Relaxed structures: SnGe2STe2

One point defect at a time was put into SnGe2STe2: S vacancy; Te-on-S antisite; Sn vacancy. The perfect cell has 24 atoms. Its lattice was held, and the atoms relaxed.

SnGe2STe2 (P3m1), relaxed in r2SCAN (VASP):
{"group": "P3m1", "cell": {"a": 4.153, "c": 10.941}, "sites": [["Ge", "1b", "1/3", "2/3", 0.6539], ["Ge", "1c", "2/3", "1/3", 0.9928], ["S", "1b", "1/3", "2/3", 0.1789], ["Sn", "1a", 0, 0, 0.2952], ["Te", "1a", 0, 0, 0.8587], ["Te", "1c", "2/3", "1/3", 0.5204]]}

SnGe2STe2 (P3m1), relaxed in TPSS (VASP):
{"group": "P3m1", "cell": {"a": 4.186, "c": 10.624}, "sites": [["Ge", "1a", 0, 0, 0.0004], ["Ge", "1c", "2/3", "1/3", 0.342], ["S", "1c", "2/3", "1/3", 0.8273], ["Sn", "1b", "1/3", "2/3", 0.7042], ["Te", "1a", 0, 0, 0.4836], ["Te", "1b", "1/3", "2/3", 0.1425]]}

A neutral S vacancy in SnGe2STe2 (P3m1), 24-atom cell, spin-polarized, relaxed in r2SCAN (VASP):
{"group": "P3m1", "cell": {"a": 8.306, "c": 10.941}, "sites": [["Ge", "1a", 0, 0, 0.3419], ["Ge", "1c", "2/3", "1/3", 0.0039], ["Ge", "3d", 0.1637, 0.3275, 0.002], ["Ge", "3d", 0.5025, 0.005, 0.3499], ["S", "3d", 0.5027, 0.0055, 0.8138], ["Sn", "1b", "1/3", "2/3", 0.699], ["Sn", "3d", 0.3206, 0.1603, 0.7143], ["Te", "1b", "1/3", "2/3", 0.1372], ["Te", "1c", "2/3", "1/3", 0.5006], ["Te", "3d", 0.1667, 0.3334, 0.4769], ["Te", "3d", 0.3329, 0.1664, 0.1382]]}

A neutral S vacancy in SnGe2STe2 (P3m1), 24-atom cell, spin-polarized, relaxed in PBEsol (VASP):
{"group": "P3m1", "cell": {"a": 8.266, "c": 10.319}, "sites": [["Ge", "1a", 0, 0, 0.335], ["Ge", "1c", "2/3", "1/3", 0.9917], ["Ge", "3d", 0.1636, 0.3271, 0.988], ["Ge", "3d", 0.5036, 0.0072, 0.342], ["S", "3d", 0.5041, 0.0082, 0.8242], ["Sn", "1b", "1/3", "2/3", 0.6983], ["Sn", "3d", 0.3005, 0.1502, 0.7227], ["Te", "1b", "1/3", "2/3", 0.1319], ["Te", "1c", "2/3", "1/3", 0.5042], ["Te", "3d", 0.1661, 0.3322, 0.4846], ["Te", "3d", 0.3326, 0.1663, 0.1409]]}

A neutral Te-on-S antisite in SnGe2STe2 (P3m1), 24-atom cell, relaxed in r2SCAN (VASP):
{"group": "P3m1", "cell": {"a": 8.306, "c": 10.941}, "sites": [["Ge", "1a", 0, 0, 0.3475], ["Ge", "1c", "2/3", "1/3", 0.0073], ["Ge", "3d", 0.006, 0.503, 0.3431], ["Ge", "3d", 0.1675, 0.3351, 0.0132], ["S", "3d", 0.5013, 0.0025, 0.8199], ["Sn", "1b", "1/3", "2/3", 0.7052], ["Sn", "3d", 0.3549, 0.1775, 0.6955], ["Te", "1a", 0, 0, 0.8343], ["Te", "1b", "1/3", "2/3", 0.1516], ["Te", "1c", "2/3", "1/3", 0.4696], ["Te", "3d", 0.1668, 0.3335, 0.4797], ["Te", "3d", 0.3345, 0.1672, 0.1434]]}

A neutral Te-on-S antisite in SnGe2STe2 (P3m1), 24-atom cell, relaxed in PBEsol (VASP):
{"group": "P3m1", "cell": {"a": 8.266, "c": 10.319}, "sites": [["Ge", "1a", 0, 0, 0.3415], ["Ge", "1c", "2/3", "1/3", 0.9988], ["Ge", "3d", 0.0071, 0.5036, 0.336], ["Ge", "3d", 0.1692, 0.3383, 0.0033], ["S", "3d", 0.001, 0.5005, 0.8334], ["Sn", "1b", "1/3", "2/3", 0.7041], ["Sn", "3d", 0.3588, 0.1794, 0.6925], ["Te", "1a", 0, 0, 0.8352], ["Te", "1b", "1/3", "2/3", 0.1542], ["Te", "1c", "2/3", "1/3", 0.4702], ["Te", "3d", 0.1665, 0.3331, 0.487], ["Te", "3d", 0.3344, 0.1672, 0.1465]]}

A neutral Sn vacancy in SnGe2STe2 (P3m1), 24-atom cell, relaxed in r2SCAN (VASP):
{"group": "P3m1", "cell": {"a": 8.306, "c": 10.941}, "sites": [["Ge", "1b", "1/3", "2/3", 0.9671], ["Ge", "1c", "2/3", "1/3", 0.3341], ["Ge", "3d", 0.165, 0.3299, 0.3453], ["Ge", "3d", 0.3408, 0.1704, 0.0123], ["S", "1c", "2/3", "1/3", 0.8254], ["S", "3d", 0.1862, 0.3725, 0.8315], ["Sn", "3d", 0.0064, 0.5032, 0.7068], ["Te", "1a", 0, 0, 0.1429], ["Te", "1b", "1/3", "2/3", 0.4806], ["Te", "3d", 0.0001, 0.5, 0.1419], ["Te", "3d", 0.3304, 0.1652, 0.4783]]}

A neutral Sn vacancy in SnGe2STe2 (P3m1), 24-atom cell, relaxed in PBEsol (VASP):
{"group": "P3m1", "cell": {"a": 8.266, "c": 10.319}, "sites": [["Ge", "1b", "1/3", "2/3", 0.9749], ["Ge", "1c", "2/3", "1/3", 0.3354], ["Ge", "3d", 0.1646, 0.3293, 0.3388], ["Ge", "3d", 0.3408, 0.1704, 0.9994], ["S", "1c", "2/3", "1/3", 0.8335], ["S", "3d", 0.183, 0.3659, 0.8353], ["Sn", "3d", 0.0052, 0.5026, 0.7014], ["Te", "1a", 0, 0, 0.1437], ["Te", "1b", "1/3", "2/3", 0.486], ["Te", "3d", 0.3279, 0.1639, 0.487], ["Te", "3d", 0.5016, 0.0033, 0.1463]]}

A neutral Sn vacancy in SnGe2STe2 (P3m1), 24-atom cell, relaxed in TPSS (VASP):
{"group": "P3m1", "cell": {"a": 8.372, "c": 10.624}, "sites": [["Ge", "1b", "1/3", "2/3", 0.9708], ["Ge", "1c", "2/3", "1/3", 0.3335], ["Ge", "3d", 0.1644, 0.3288, 0.3424], ["Ge", "3d", 0.3414, 0.1707, 0.0038], ["S", "1c", "2/3", "1/3", 0.8306], ["S", "3d", 0.1846, 0.3693, 0.8337], ["Sn", "3d", 0.0058, 0.5029, 0.704], ["Te", "1a", 0, 0, 0.1429], ["Te", "1b", "1/3", "2/3", 0.4849], ["Te", "3d", 0.3297, 0.1649, 0.4838], ["Te", "3d", 0.5014, 0.0029, 0.1442]]}
